Relaxed structures: NbB2

In NbB2, every B atom was replaced by C, Al or Ga. Each began in the structure of NbB2, and the atoms and the lattice relaxed within its symmetry.

NbB2 (P6/mmm), relaxed in revPBE (Quantum ESPRESSO):
{"group": "P6/mmm", "cell": {"a": 3.112, "c": 3.34}, "sites": [["B", "2d", "1/3", "2/3", 0.5], ["Nb", "1a", 0, 0, 0]]}

NbC2 (P6/mmm), unstable to distortion according to a learned potential, relaxed in PBEsol (GPAW):
{"group": "P6/mmm", "cell": {"a": 3.12, "c": 3.094}, "sites": [["C", "2d", "1/3", "2/3", 0.5], ["Nb", "1a", 0, 0, 0]]}

NbC2 (P6/mmm), unstable to distortion according to a learned potential, relaxed in revPBE (Quantum ESPRESSO):
{"group": "P6/mmm", "cell": {"a": 3.194, "c": 3.114}, "sites": [["C", "2d", "1/3", "2/3", 0.5], ["Nb", "1a", 0, 0, 0]]}

NbC2 (P6/mmm), unstable to distortion according to a learned potential, relaxed in r2SCAN (VASP):
{"group": "P6/mmm", "cell": {"a": 3.217, "c": 3.111}, "sites": [["C", "2d", "1/3", "2/3", 0.5], ["Nb", "1a", 0, 0, 0]]}

NbC2 (P6/mmm), unstable to distortion according to a learned potential, relaxed in PBE (CP2K):
{"group": "P6/mmm", "cell": {"a": 3.187, "c": 3.115}, "sites": [["C", "2d", "1/3", "2/3", 0.5], ["Nb", "1a", 0, 0, 0]]}

NbAl2 (P6/mmm), relaxed in PBEsol (GPAW):
{"group": "P6/mmm", "cell": {"a": 4.453, "c": 2.801}, "sites": [["Al", "2d", "1/3", "2/3", 0.5], ["Nb", "1a", 0, 0, 0]]}

NbAl2 (P6/mmm), relaxed in revPBE (Quantum ESPRESSO):
{"group": "P6/mmm", "cell": {"a": 4.492, "c": 2.832}, "sites": [["Al", "2d", "1/3", "2/3", 0.5], ["Nb", "1a", 0, 0, 0]]}

NbGa2 (P6/mmm), unstable to distortion according to a learned potential, relaxed in PBEsol (GPAW):
{"group": "P6/mmm", "cell": {"a": 4.444, "c": 2.767}, "sites": [["Ga", "2d", "1/3", "2/3", 0.5], ["Nb", "1a", 0, 0, 0]]}

NbGa2 (P6/mmm), unstable to distortion according to a learned potential, relaxed in revPBE (Quantum ESPRESSO):
{"group": "P6/mmm", "cell": {"a": 4.539, "c": 2.81}, "sites": [["Ga", "2d", "1/3", "2/3", 0.5], ["Nb", "1a", 0, 0, 0]]}

NbGa2 (P6/mmm), unstable to distortion according to a learned potential, relaxed in r2SCAN (VASP):
{"group": "P6/mmm", "cell": {"a": 4.462, "c": 2.791}, "sites": [["Ga", "2d", "1/3", "2/3", 0.5], ["Nb", "1a", 0, 0, 0]]}

NbGa2 (P6/mmm), unstable to distortion according to a learned potential, relaxed in PBE (CP2K):
{"group": "P6/mmm", "cell": {"a": 4.512, "c": 2.806}, "sites": [["Ga", "2d", "1/3", "2/3", 0.5], ["Nb", "1a", 0, 0, 0]]}

NbC2 (P6/mmm), held on the lattice of NbB2, relaxed in PBEsol (GPAW):
{"group": "P6/mmm", "cell": {"a": 3.095, "c": 3.283}, "sites": [["C", "2d", "1/3", "2/3", 0.5], ["Nb", "1a", 0, 0, 0]]}

NbC2 (P6/mmm), held on the lattice of NbB2, relaxed in revPBE (Quantum ESPRESSO):
{"group": "P6/mmm", "cell": {"a": 3.112, "c": 3.34}, "sites": [["C", "2d", "1/3", "2/3", 0.5], ["Nb", "1a", 0, 0, 0]]}

NbC2 (P6/mmm), held on the lattice of NbB2, relaxed in r2SCAN (VASP):
{"group": "P6/mmm", "cell": {"a": 3.114, "c": 3.338}, "sites": [["C", "2d", "1/3", "2/3", 0.5], ["Nb", "1a", 0, 0, 0]]}

NbC2 (P6/mmm), held on the lattice of NbB2, relaxed in PBE (CP2K):
{"group": "P6/mmm", "cell": {"a": 3.11, "c": 3.341}, "sites": [["C", "2d", "1/3", "2/3", 0.5], ["Nb", "1a", 0, 0, 0]]}
